Crystal record: Li2LaS3 (P-3m1)

Li2LaS3 was modelled from Ca2LaS3 (P-3m1) by replacing Ca by Li.

The geometry is from r2SCAN (500 eV cutoff) under symmetry constraints. Values from the hybrid HSE06, PBEsol and the machine-learned potential PET-OMat-S follow a separate relaxation.

Computing times, on virtual CPUs of a shared AMD EPYC server
Method | k-points | One run
r2SCAN | 11×11×4 | 32 s on 1 CPU
PBEsol | 11×11×4 | 18 s on 1 CPU
r2SCAN+SOC | 11×11×4 | 54 s on 1 CPU
HSE06 | 9×9×3 | 39 s on 2 CPUs
PET-OMat-S | n/a | under 1 s on 1 CPU
One run is the wall time to compute the 6-atom cell from scratch, at fixed geometry with those k-points, plus any analysis of its bands, orbitals and charges, which differs between methods.

The cell's proportions changed by 29% as it relaxed. A machine-learned potential finds that this structure, once disturbed, distorts and gains at least 143 meV per atom. The formation energy's elemental references include the S8 molecule. HSE06 tends to make a metal's bands too wide and its moments too large, so a GGA is often nearer to measurement. The density of states is a broadened average over interpolated bands, and can be 20% or more from the value at the Fermi level itself.

The crystal is trigonal (P-3m1). Its primitive cell in POSCAR format:
Li2LaS3
1.0
4.1779 0 0
-2.089 3.6182 0
0 0 8.3391
S Li La
3 2 1
Direct
0 0 0.5
0.3333 0.6667 0.8153
0.6667 0.3333 0.1847
0.3333 0.6667 0.39
0.6667 0.3333 0.61
0 0 0

Property | r2SCAN | HSE06 | PBEsol | PET-OMat-S
Formation energy (eV/atom) | −1.551 | −1.426 | −1.377 | −1.366
Volume per atom (Å³) | 21.01 | 20.67 | 19.80 | 20.96
Density of states at E_F (states/eV per atom) | 0.76 | 0.62 | 0.75 | n/a
Highest phonon at Γ (cm⁻¹) | 268 | 271 | 269 | 251

It has no band gap in r2SCAN, and the states at the Fermi level are mainly S p. It has none in HSE06 either.

At 0 K, r2SCAN finds it unstable, with imaginary vibration at the zone centre (down to 26i cm⁻¹).